Orthorhombic Pt2PdAl from first principles

The starting structure is a calculated one from the Alexandria database (agm005628030).

r2SCAN: meta-GGA DFT (our DFT code), gave the structure
HSE06: hybrid DFT (our DFT code), at the r2SCAN geometry
PBEsol: plane-wave DFT (our DFT code), relaxed for itself
MACE-MPA-0: machine-learned potential, relaxed for itself

Computing times, on virtual CPUs of a shared AMD EPYC server
Method | k-points | One run
r2SCAN (our DFT code) | 9×9×9 | 1.8 min on 1 CPU
r2SCAN (VASP) | 9×9×9 | not given
PBEsol (our DFT code) | 9×9×9 | 52 s on 1 CPU
LAK (VASP) | 9×9×9 | not given
HSE06 (our DFT code) | 7×7×7 | 58 s on 6 CPUs
MACE-MPA-0 | n/a | under 1 s on 1 CPU
PBEsol+DMFT (w2dynamics) | 8×8×8 | not given
One run is the wall time to compute the 8-atom cell from scratch, at fixed geometry with those k-points, plus any analysis of its bands, orbitals and charges, which differs between methods. DMFT's k-points and times are for primitive cells, which can have fewer atoms, and one run covers its bands and all the iterations of its loop.

HSE06 tends to make a metal's bands too wide and its moments too large, so a GGA is often nearer to measurement. The density of states is a broadened average over interpolated bands, and can be 20% or more from the value at the Fermi level itself.

The crystal is orthorhombic (Fmmm). Its primitive cell in extended XYZ format, in Å:
8
Lattice="0 3.8534 3.9781 3.8261 0 3.9781 3.8261 3.8534 0" pbc="T T T"
Al 3.826 3.853 1.972
Al 3.826 3.853 5.985
Pd 2.281 3.853 3.978
Pd 5.371 3.853 3.978
Pt 1.913 1.927 1.989
Pt 5.739 5.78 5.967
Pt 3.826 1.578 3.978
Pt 3.826 6.129 3.978

Property | r2SCAN | HSE06 | PBEsol | MACE-MPA-0
Formation energy (eV/atom) | −0.713 | n/a | −0.698 | −0.685
Volume per atom (Å³) | 14.66 | n/a | 14.45 | 15.11
Bulk modulus (GPa) | n/a | n/a | 227 | 190
Density of states at E_F (states/eV per atom) | 0.51 | 0.41 | 0.53 | n/a
Shear modulus (GPa) | n/a | n/a | 71 | 56
Debye temperature from elasticity (K) | n/a | n/a | 298 | 269
Highest phonon at Γ (cm⁻¹) | n/a | n/a | 312 | 298

It has no band gap in r2SCAN, and the states at the Fermi level are mainly Pt d and Pd d. It has none in HSE06 either. Dynamical mean-field theory (PBEsol+DMFT in w2dynamics; U = 5.1 eV and J = 0.7 eV on Pd d) describes the paramagnet at 600 K. Such results depend on U and J. The paramagnet is a Fermi liquid. It has a mass enhancement of 1.0 and no large unscreened d moment.

At 0 K, PBEsol finds an imaginary vibration in a supercell of 64 atoms, which may only come from too few k-points.